Relaxed structures: HfSe2

The crystal structure of HfSe2 was changed from P21/c to trigonal prismatic (2H), Pca21 or Fm-3m. The composition was held, and the atoms and the lattice relaxed within each structure's symmetry.

HfSe2 (P21/c), relaxed in PBE+D3(BJ):
{"group": "P2_1/c", "cell": {"a": 6.237, "b": 6.702, "c": 6.47, "beta": 97.72}, "sites": [["Hf", "4e", 0.287, 0.0575, 0.1917], ["Se", "4e", 0.0915, 0.1163, 0.7951], ["Se", "4e", 0.4196, 0.721, 0.0034]]}

HfSe2 (Pca21), relaxed in PBE+D3(BJ):
{"group": "Pca2_1", "cell": {"a": 6.643, "b": 6.308, "c": 6.4}, "sites": [["Hf", "4a", 0.0613, 0.2801, 0.2508], ["Se", "4a", 0.1114, 0.0876, 0.8604], ["Se", "4a", 0.2457, 0.5704, 0.0018]]}

HfSe2 (Fm-3m), unstable to distortion according to a learned potential, relaxed in PBE+D3(BJ):
{"group": "Fm-3m", "cell": {"a": 6.495}, "sites": [["Hf", "4a", 0, 0, 0], ["Se", "8c", 0.25, 0.25, 0.25]]}
